Relaxed structures: MoSeTe

In MoSeTe, every Mo atom was replaced by Sn, W or Re. Each began in the structure of MoSeTe, and the atoms and the lattice relaxed within its symmetry.

SnSeTe (P-6m2), unstable to distortion according to a learned potential, relaxed in rev-vdW-DF2 (VASP):
{"group": "P-6m2", "cell": {"a": 4.029, "c": 12.03}, "sites": [["Se", "2g", 0, 0, 0.147], ["Sn", "1b", 0, 0, 0.5], ["Sn", "1e", "2/3", "1/3", 0], ["Te", "2i", "2/3", "1/3", 0.3375]]}

SnSeTe (P-6m2), held on the lattice of MoSeTe, relaxed in rev-vdW-DF2 (VASP):
{"group": "P-6m2", "cell": {"a": 3.416, "c": 13.539}, "sites": [["Se", "2g", 0, 0, 0.1426], ["Sn", "1b", 0, 0, 0.5], ["Sn", "1e", "2/3", "1/3", 0], ["Te", "2i", "2/3", "1/3", 0.3189]]}
